Cubic Ba2ScAuSe6 from first principles

This crystal was built from Ba2ScAuO6 (Fm-3m) by replacing O by Se.

How was it computed?
Structure relaxed by r2SCAN in the program VASP. Relaxed separately: PBEsol (Quantum ESPRESSO) and the machine-learned potential MACE-MPA-0.

Computing times, on virtual CPUs of a shared Intel Xeon server
Method | k-points | One run
r2SCAN (VASP) | 6×6×6 | not given
r2SCAN (GPAW) | 6×6×6 | 5.5 min on 8 CPUs
PBEsol (Quantum ESPRESSO) | 6×6×6 | not given
TPSS (VASP) | 6×6×6 | not given
MS-PBEl (VASP) | 6×6×6 | not given
HSE06 (VASP) | 4×4×4 | not given
MACE-MPA-0 | n/a | under 1 s on 1 CPU
One run is the wall time to compute the 10-atom cell from scratch, at fixed geometry with those k-points, plus any analysis of its bands, orbitals and charges, which differs between methods.

A machine-learned potential finds that this structure, once disturbed, distorts and gains at least 154 meV per atom. The density of states is a broadened average over interpolated bands, and can be 20% or more from the value at the Fermi level itself.

Where are the atoms?
The crystal is cubic (Fm-3m). Its primitive cell in POSCAR format:
Ba2ScAuSe6
1.0
0 5.1829 5.1829
5.1829 0 5.1829
5.1829 5.1829 0
Se Sc Ba Au
6 1 2 1
Direct
0.7527 0.2473 0.2473
0.2473 0.7527 0.7527
0.2473 0.7527 0.2473
0.7527 0.2473 0.7527
0.2473 0.2473 0.7527
0.7527 0.7527 0.2473
0.5 0.5 0.5
0.25 0.25 0.25
0.75 0.75 0.75
0 0 0

What does the calculation predict?
Method | Formation energy (eV/atom) | Volume per atom (Å³) | Density of states at E_F (states/eV per atom)
r2SCAN | −1.216 | 27.84 | 0.63
PBEsol | −1.042 | 26.84 | 0.61
MACE-MPA-0 | −1.016 | 28.53 | n/a

It has no band gap in r2SCAN, and the states at the Fermi level are mainly Se p.

What is known of its stability?
At 0 K, MACE-MPA-0 finds it unstable, with imaginary vibration at the zone centre (down to 60i cm⁻¹).